Relaxed structures: Ta6WMo5

In Ta6WMo5, one Mo atom in 10 (site 3 of 3) was replaced by Ti, V or Hf. All runs used one cell of 24 atoms, in which the atoms and the lattice relaxed.

Ta6WMo5 (C2/m), relaxed in PBEsol:
{"group": "C2/m", "cell": {"a": 7.831, "b": 13.56, "c": 4.524, "beta": 125.21}, "sites": [["Mo", "2b", 0, 0.5, 0], ["Mo", "4g", 0, 0.1661, 0], ["Mo", "4h", 0, 0.3332, 0.5], ["Ta", "4i", 0.2491, 0.5, 0.7492], ["Ta", "8j", 0.2496, 0.333, 0.2496], ["W", "2c", 0, 0, 0.5]]}

Ti substituting for Mo (site 3 of 3) in Ta6WMo5 (C2/m), 1 in 10, relaxed in PBEsol:
24
Lattice="-2.2665 -3.2005 -6.7902 2.2665 3.2005 -6.7902 4.529 -6.3982 0" pbc="T T T"
Mo 4.504 -6.4 -11.299
Ta 2.261 -4.775 -11.34
Ta 2.262 -1.597 -11.314
Ti 2.263 -6.399 -9.056
Ta 4.558 -4.785 -9.06
Ta 0.027 -1.614 -9.059
Mo 2.266 0.001 -9.056
Mo 2.261 -3.232 -9.047
Ta 2.266 -8.013 -6.76
Mo 0.022 -6.398 -6.816
Mo 4.505 -6.4 -6.816
Ta 2.261 -4.785 -6.76
W -0.001 -3.2 -6.78
W 4.53 -3.198 -6.79
Ta 2.262 -1.59 -6.789
Ta 2.269 1.591 -6.789
Mo 2.263 -6.399 -4.524
Ta 4.532 -4.822 -4.55
Mo 2.29 -3.198 -4.509
Ta 0.002 -1.602 -4.523
Mo 2.266 0.001 -4.536
Mo 4.533 -6.365 -2.256
Ta 2.236 -4.812 -2.269
Ta 2.238 -1.585 -2.269

Ti substituting for Mo (site 3 of 3) in Ta6WMo5 (C2/m), 1 in 10, relaxed in r2SCAN:
24
Lattice="-2.282 -3.2198 -6.8342 2.282 3.2198 -6.8342 4.5621 -6.4384 0" pbc="T T T"
Mo 4.532 -6.441 -11.367
Ta 2.278 -4.803 -11.419
Ta 2.278 -1.608 -11.386
Ti 2.281 -6.439 -9.116
Ta 4.595 -4.814 -9.118
Mo 2.277 -3.265 -9.104
Ta 0.03 -1.628 -9.117
Mo 2.282 0 -9.115
Mo 0.028 -6.436 -6.867
Mo 4.533 -6.442 -6.867
Ta 2.283 -8.065 -6.8
Ta 2.278 -4.812 -6.8
W 0 -3.22 -6.82
W 4.563 -3.219 -6.834
Ta 2.278 -1.601 -6.833
Ta 2.285 1.602 -6.833
Mo 2.281 -6.439 -4.554
Ta 4.565 -4.855 -4.585
Ta 0.003 -1.611 -4.552
Mo 2.282 0 -4.569
Mo 2.311 -3.216 -4.532
Mo 4.566 -6.393 -2.27
Ta 2.248 -4.844 -2.284
Ta 2.251 -1.591 -2.283

V substituting for Mo (site 3 of 3) in Ta6WMo5 (C2/m), 1 in 10, relaxed in PBEsol:
24
Lattice="-2.2617 -3.1963 -6.7724 2.2617 3.1963 -6.7724 4.5111 -6.3839 0" pbc="T T T"
Mo 4.494 -6.383 -11.281
Ta 2.253 -4.785 -11.282
Ta 2.256 -1.596 -11.282
V 2.252 -6.386 -9.033
Ta 4.514 -4.791 -9.035
Mo 2.255 -3.21 -9.022
Ta -0.001 -1.594 -9.035
Mo 2.259 0.002 -9.032
Ta 2.252 -7.978 -6.772
Mo 0.01 -6.389 -6.786
Mo 4.495 -6.383 -6.786
Ta 2.253 -4.794 -6.772
W -0.003 -3.194 -6.77
W 4.514 -3.19 -6.772
Ta 2.256 -1.588 -6.772
Ta 2.261 1.592 -6.772
Mo 2.252 -6.386 -4.512
Ta 4.514 -4.791 -4.509
Mo 2.272 -3.193 -4.508
Ta -0.001 -1.596 -4.51
Mo 2.259 0.002 -4.515
Mo 4.512 -6.366 -2.25
Ta 2.253 -4.785 -2.263
Ta 2.257 -1.598 -2.263

V substituting for Mo (site 3 of 3) in Ta6WMo5 (C2/m), 1 in 10, relaxed in r2SCAN:
24
Lattice="-2.2784 -3.2169 -6.8202 2.2784 3.2169 -6.8202 4.5353 -6.4187 0" pbc="T T T"
Mo 4.515 -6.418 -11.357
Ta 2.264 -4.81 -11.365
Ta 2.269 -1.604 -11.362
V 2.262 -6.422 -9.097
Ta 4.542 -4.814 -9.099
Mo 2.266 -3.235 -9.085
Ta 0 -1.606 -9.099
Mo 2.273 0.004 -9.096
Ta 2.261 -8.026 -6.816
Mo 0.009 -6.426 -6.839
Mo 4.516 -6.419 -6.839
Ta 2.264 -4.819 -6.816
W -0.005 -3.213 -6.815
W 4.541 -3.206 -6.82
Ta 2.269 -1.596 -6.821
Ta 2.277 1.603 -6.821
Mo 2.262 -6.422 -4.544
Ta 4.539 -4.818 -4.545
Mo 2.288 -3.21 -4.537
Ta -0.002 -1.605 -4.541
Mo 2.273 0.004 -4.55
Mo 4.537 -6.393 -2.265
Ta 2.261 -4.814 -2.279
Ta 2.267 -1.603 -2.278

Hf substituting for Mo (site 3 of 3) in Ta6WMo5 (C2/m), 1 in 10, relaxed in PBEsol:
24
Lattice="-2.2732 -3.2104 -6.8122 2.2732 3.2104 -6.8122 4.5506 -6.4237 0" pbc="T T T"
Ta 2.271 -4.772 -11.406
Ta 2.269 -1.6 -11.353
Mo 4.531 -6.427 -11.338
Hf 2.276 -6.423 -9.086
Ta 4.608 -4.787 -9.089
Mo 2.268 -3.238 -9.076
Ta 0.058 -1.636 -9.088
Mo 2.274 -0.001 -9.085
Ta 2.282 -8.063 -6.753
Mo 0.02 -6.419 -6.835
Mo 4.532 -6.427 -6.835
Ta 2.27 -4.783 -6.753
W 0.001 -3.211 -6.797
W 4.55 -3.213 -6.812
Ta 2.27 -1.594 -6.808
Ta 2.279 1.592 -6.808
Ta 4.555 -4.864 -4.593
Mo 2.274 -0.001 -4.555
Mo 2.276 -6.423 -4.539
Mo 2.295 -3.209 -4.526
Ta 0.007 -1.611 -4.541
Mo 4.558 -6.398 -2.264
Ta 2.218 -4.849 -2.277
Ta 2.217 -1.575 -2.276

Hf substituting for Mo (site 3 of 3) in Ta6WMo5 (C2/m), 1 in 10, relaxed in r2SCAN:
24
Lattice="-2.2886 -3.2287 -6.8543 2.2886 3.2287 -6.8543 4.5878 -6.4649 0" pbc="T T T"
Ta 2.29 -4.8 -11.482
Mo 4.562 -6.469 -11.402
Ta 2.286 -1.611 -11.422
Hf 2.297 -6.463 -9.143
Ta 4.65 -4.816 -9.145
Mo 2.287 -3.271 -9.131
Ta 0.062 -1.65 -9.143
Mo 2.291 -0.002 -9.141
Mo 0.029 -6.457 -6.884
Mo 4.564 -6.469 -6.884
W 4.585 -3.234 -6.854
Ta 2.286 -1.605 -6.851
Ta 2.296 1.602 -6.851
Ta 2.304 -8.116 -6.79
Ta 2.289 -4.811 -6.79
W 0.003 -3.231 -6.834
Mo 2.297 -6.463 -4.567
Ta 4.592 -4.898 -4.628
Ta 0.008 -1.621 -4.568
Mo 2.291 -0.002 -4.588
Mo 2.319 -3.228 -4.548
Mo 4.595 -6.427 -2.276
Ta 2.232 -4.881 -2.291
Ta 2.232 -1.582 -2.289
